Relaxed structures: RhGaSe3

One point defect at a time was put into a sheet of RhGaSe3: Ga vacancy; Se vacancy (next to 1 Ga and 3 Rh); Rh vacancy. The perfect cell has 20 atoms. Its lattice was held, and the atoms relaxed.

A neutral Ga vacancy in a sheet of RhGaSe3, 20-atom cell, spin-polarized, relaxed in r2SCAN:
19
Lattice="3.7616 -6.3476 0 3.7616 6.3476 0 0 0 19.6894" pbc="T T F"
Se 0.957 -1.314 6.497
Se 4.685 -1.314 6.497
Se 2.821 -4.137 6.899
Ga 6.583 -0.116 7.347
Se 2.821 1.888 7.477
Rh 4.743 -3.022 8.132
Rh 4.661 3.326 8.132
Se 2.821 4.532 9.325
Se 2.821 -1.914 9.412
Se 4.709 -4.542 10.319
Se 4.695 1.805 10.319
Rh 2.821 -3.289 11.374
Rh 2.821 3.079 11.407
Ga 0.93 0.205 12.288
Ga 4.713 0.205 12.288
Se 4.689 -2.13 12.595
Se 4.715 4.218 12.595
Se 2.821 1.393 13.246
Se 6.583 1.335 13.308

A neutral Ga vacancy in a sheet of RhGaSe3, 20-atom cell, spin-polarized, relaxed in PBEsol:
19
Lattice="3.7468 -6.3266 0 3.7468 6.3266 0 0 0 19.6894" pbc="T T F"
Se 1.05 -1.176 6.64
Se 4.57 -1.176 6.64
Se 2.81 -4.03 6.919
Ga 6.557 -0.039 7.403
Se 2.81 1.926 7.574
Rh 4.717 -2.979 8.158
Rh 4.65 3.348 8.158
Se 2.81 4.509 9.359
Se 2.81 -1.878 9.46
Se 4.695 -4.508 10.27
Se 4.672 1.818 10.27
Rh 2.81 -3.327 11.352
Rh 2.81 3.029 11.373
Ga 0.933 0.111 12.19
Ga 4.687 0.111 12.19
Se 4.669 -2.218 12.57
Se 4.698 4.109 12.57
Se 2.81 1.322 13.157
Se 6.557 1.26 13.203

A neutral Se vacancy (next to 1 Ga and 3 Rh) in a sheet of RhGaSe3, 20-atom cell, relaxed in r2SCAN:
19
Lattice="3.7616 -6.3476 0 3.7616 6.3476 0 0 0 19.6894" pbc="T T F"
Se 0.965 -1.442 6.386
Se 4.678 -1.442 6.386
Se 2.821 -4.277 7.05
Ga 6.583 -0.268 7.308
Se 2.821 1.85 7.282
Ga 2.821 -0.682 7.817
Rh 4.727 -3.168 8.214
Rh 4.677 3.18 8.214
Se 2.821 4.49 9.285
Se 4.677 -4.361 10.343
Se 4.727 1.987 10.343
Rh 2.821 -3.139 11.39
Rh 2.821 3.196 11.439
Ga 0.955 0.312 12.241
Ga 4.688 0.312 12.241
Se 4.686 -1.996 12.603
Se 4.718 4.352 12.603
Se 6.583 1.528 13.17
Se 2.821 1.486 13.257

A neutral Se vacancy (next to 1 Ga and 3 Rh) in a sheet of RhGaSe3, 20-atom cell, relaxed in PBEsol:
19
Lattice="3.7468 -6.3266 0 3.7468 6.3266 0 0 0 19.6894" pbc="T T F"
Se 0.981 -1.38 6.465
Se 4.639 -1.38 6.465
Se 2.81 -4.188 7.061
Se 2.81 1.887 7.343
Ga 6.557 -0.202 7.366
Ga 2.81 -0.658 7.973
Rh 4.704 -3.128 8.238
Rh 4.663 3.199 8.238
Se 2.81 4.461 9.311
Se 4.668 -4.344 10.311
Se 4.699 1.983 10.311
Rh 2.81 -3.147 11.323
Rh 2.81 3.152 11.416
Ga 0.95 0.25 12.176
Ga 4.67 0.25 12.176
Se 4.658 -2.06 12.563
Se 4.709 4.267 12.563
Se 6.557 1.508 13.08
Se 2.81 1.44 13.196

A neutral Rh vacancy in a sheet of RhGaSe3, 20-atom cell, spin-polarized, relaxed in r2SCAN (doubtful: the cell, or its vacuum, may be too small for this result):
19
Lattice="3.7616 -6.3476 0 3.7616 6.3476 0 0 0 19.6894" pbc="T T F"
Se 4.702 -1.616 6.25
Se 4.702 4.627 6.7
Se 2.794 -4.441 7.088
Se 2.848 1.907 7.088
Ga 2.8 -0.404 7.218
Ga 6.604 -0.404 7.218
Rh 4.702 -3.335 8.097
Se 3.453 -1.643 9.512
Se 5.951 -1.643 9.512
Se 4.702 1.968 10.303
Se 4.702 -4.506 10.375
Rh 2.885 -3.135 11.413
Rh 2.758 3.212 11.413
Ga 4.702 0.404 12.199
Ga 0.94 0.333 12.404
Se 4.702 4.348 12.57
Se 4.702 -1.966 12.724
Se 2.836 1.538 13.293
Se 6.568 1.538 13.293

A neutral Rh vacancy in a sheet of RhGaSe3, 20-atom cell, spin-polarized, relaxed in PBEsol (doubtful):
19
Lattice="3.7468 -6.3266 0 3.7468 6.3266 0 0 0 19.6894" pbc="T T F"
Se 4.683 -1.558 6.31
Se 2.802 -4.35 7.077
Se 2.818 1.976 7.077
Se 4.683 4.546 7.051
Ga 2.794 -0.335 7.303
Ga 6.573 -0.335 7.303
Rh 4.683 -3.25 8.125
Se 3.429 -1.617 9.544
Se 5.938 -1.617 9.544
Se 4.683 -4.472 10.328
Se 4.683 1.977 10.254
Rh 2.865 -3.155 11.368
Rh 2.755 3.172 11.368
Ga 4.683 0.329 12.1
Ga 0.937 0.273 12.307
Se 4.683 4.263 12.539
Se 4.683 -2.039 12.681
Se 2.83 1.493 13.196
Se 6.537 1.493 13.196
